Crystal record: BiNbC2 (P3m1)

This crystal was built from BiVC2 (P3m1; itself made from SiC by substitution) by replacing V by Nb.

How was it computed?
We optimised the atoms and lattice with plane-wave PBE+D3(BJ) in GPAW, keeping the symmetry.

Computing times, on virtual CPUs of a shared server
Method | k-points | One run
PBE+D3(BJ) (GPAW) | 11×11×3 | 1.8 min on 2 CPUs
r2SCAN+rVV10 (VASP) | 11×11×3 | not given
One run is the wall time to compute the 8-atom cell from scratch, at fixed geometry with those k-points, plus any analysis of its bands, orbitals and charges, which differs between methods.

A machine-learned potential finds that this structure, once disturbed, distorts and gains at least 41 meV per atom. The density of states is a broadened average over interpolated bands, and can be 20% or more from the value at the Fermi level itself. The formation energy's elemental references include diamond-cubic C.

Where are the atoms?
Trigonal, P3m1 (No. 156), with a = 3.604 Å, c = 12.063 Å
C 1a (0, 0, 0.7733), 1c (2/3, 1/3, 0.2310), 1b (1/3, 2/3, 0.4178), 1b (1/3, 2/3, 0.0457)
Nb 1c (2/3, 1/3, 0.4078), 1b (1/3, 2/3, 0.2277)
Bi 1a (0, 0, 0.9652), 1b (1/3, 2/3, 0.6835)

What does the calculation predict?
Formation energy (eV/atom): PBE+D3(BJ) gives 0.742
Volume per atom (Å³): PBE+D3(BJ) gives 16.96
Density of states at E_F (states/eV per atom): PBE+D3(BJ) gives 0.43

It has no band gap in PBE+D3(BJ), and the states at the Fermi level are mainly Nb d.

What is known of its stability?
In PBE+D3(BJ) it is unstable against its elements.